Relaxed structures: Ta3Nb2

One point defect at a time was put into Ta3Nb2: Nb vacancy; Nb-on-Ta antisite (next to 8 Nb). The perfect cell has 25 atoms. Its lattice was held, and the atoms relaxed.

Ta3Nb2 (I4/mmm), relaxed in r2SCAN:
{"group": "I4/mmm", "cell": {"a": 3.307, "c": 16.5}, "sites": [["Nb", "4e", 0, 0, 0.3999], ["Ta", "2a", 0, 0, 0], ["Ta", "4e", 0, 0, 0.1994]]}

Ta3Nb2 (I4/mmm), relaxed in PBEsol:
{"group": "I4/mmm", "cell": {"a": 3.281, "c": 16.371}, "sites": [["Nb", "4e", 0, 0, 0.4], ["Ta", "2a", 0, 0, 0], ["Ta", "4e", 0, 0, 0.1994]]}

A neutral Nb vacancy in Ta3Nb2 (I4/mmm), 25-atom cell, relaxed in r2SCAN:
{"group": "I4", "cell": {"a": 7.394, "c": 16.5}, "sites": [["Nb", "2a", 0, 0, 0.5968], ["Nb", "8c", 0.0885, 0.7004, 0.2999], ["Nb", "8c", 0.103, 0.6974, 0.1006], ["Ta", "2a", 0, 0, 0.0059], ["Ta", "2a", 0, 0, 0.1994], ["Ta", "2a", 0, 0, 0.3996], ["Ta", "8c", 0.0961, 0.712, 0.8973], ["Ta", "8c", 0.0963, 0.7065, 0.702], ["Ta", "8c", 0.1004, 0.697, 0.4997]]}

A neutral Nb vacancy in Ta3Nb2 (I4/mmm), 25-atom cell, relaxed in PBEsol:
{"group": "I4", "cell": {"a": 7.336, "c": 16.371}, "sites": [["Nb", "2a", 0, 0, 0.1974], ["Nb", "8c", 0.0906, 0.7001, 0.8999], ["Nb", "8c", 0.1028, 0.6976, 0.7005], ["Ta", "2a", 0, 0, 0.6048], ["Ta", "2a", 0, 0, 0.7994], ["Ta", "2a", 0, 0, 0.9997], ["Ta", "8c", 0.096, 0.7092, 0.4974], ["Ta", "8c", 0.0964, 0.7059, 0.302], ["Ta", "8c", 0.101, 0.6975, 0.0999]]}

A neutral Nb-on-Ta antisite (next to 8 Nb) in Ta3Nb2 (I4/mmm), 25-atom cell, relaxed in r2SCAN:
{"group": "I4/m", "cell": {"a": 7.394, "c": 16.5}, "sites": [["Nb", "2a", 0, 0, 0], ["Nb", "4e", 0, 0, 0.3997], ["Nb", "16i", 0.0998, 0.7012, 0.0998], ["Ta", "4e", 0, 0, 0.2006], ["Ta", "8h", 0.0973, 0.7007, 0.5], ["Ta", "16i", 0.1001, 0.6994, 0.3009]]}

A neutral Nb-on-Ta antisite (next to 8 Nb) in Ta3Nb2 (I4/mmm), 25-atom cell, relaxed in PBEsol:
{"group": "I4/m", "cell": {"a": 7.336, "c": 16.371}, "sites": [["Nb", "2a", 0, 0, 0], ["Nb", "4e", 0, 0, 0.3998], ["Nb", "16i", 0.0997, 0.7011, 0.0998], ["Ta", "4e", 0, 0, 0.2004], ["Ta", "8h", 0.0978, 0.7006, 0.5], ["Ta", "16i", 0.1, 0.6995, 0.3008]]}
